Computed properties of Ti2PtNiSi2 (Pmn21)

The starting structure is that of TiPtSi (Pnma), with 1/2 of the Pt replaced by Ni in one ordered arrangement.

Method
The geometry is from PBEsol (Quantum ESPRESSO, 45 Ry cutoff) under symmetry constraints. Values from the machine-learned potential SevenNet-l3i5 and SCAN (VASP) follow a separate relaxation.

Computing times, on virtual CPUs of a shared server
Method | k-points | One run
PBEsol (Quantum ESPRESSO) | 8×5×4 | 2.4 min on 8 CPUs
SCAN (VASP) | 8×5×4 | not given
SevenNet-l3i5 | n/a | under 1 s on 1 CPU
One run is the wall time to compute the 12-atom cell from scratch, at fixed geometry with those k-points, plus any analysis of its bands, orbitals and charges, which differs between methods.

The density of states is a broadened average over interpolated bands, and can be 20% or more from the value at the Fermi level itself. The properties listed below are for a state with no moment on Ni.

Structure
The crystal is orthorhombic (Pmn21). Its primitive cell in fractional coordinates:
a, b, c = 3.7, 6.195, 7.174 Å; α, β, γ = 90°, 90°, 90°
Si 0.5 0.4881 0.3736
Si 0.5 0.9926 0.1269
Si 0 0.0074 0.6269
Si 0 0.5119 0.8736
Ti 0.5 0.728 0.6772
Ti 0.5 0.2161 0.8242
Ti 0 0.7839 0.3242
Ti 0 0.272 0.1772
Ni 0.5 0.1031 0.4386
Ni 0 0.8969 0.9386
Pt 0.5 0.6103 0.0595
Pt 0 0.3897 0.5595

Stability
At 0 K, SevenNet-l3i5 finds no imaginary vibration in a supercell of 48 atoms.

Properties
Property | PBEsol | SevenNet-l3i5 | SCAN
Formation energy (eV/atom) | −0.987 | −0.937 | n/a
Volume per atom (Å³) | 13.70 | 14.20 | 13.66
Bulk modulus (GPa) | n/a | 175 | n/a
Density of states within 0.4 eV of E_F (states/eV per atom) | 0.47 | n/a | 0.41

It has no band gap in PBEsol, and the states at the Fermi level are mainly Ti d.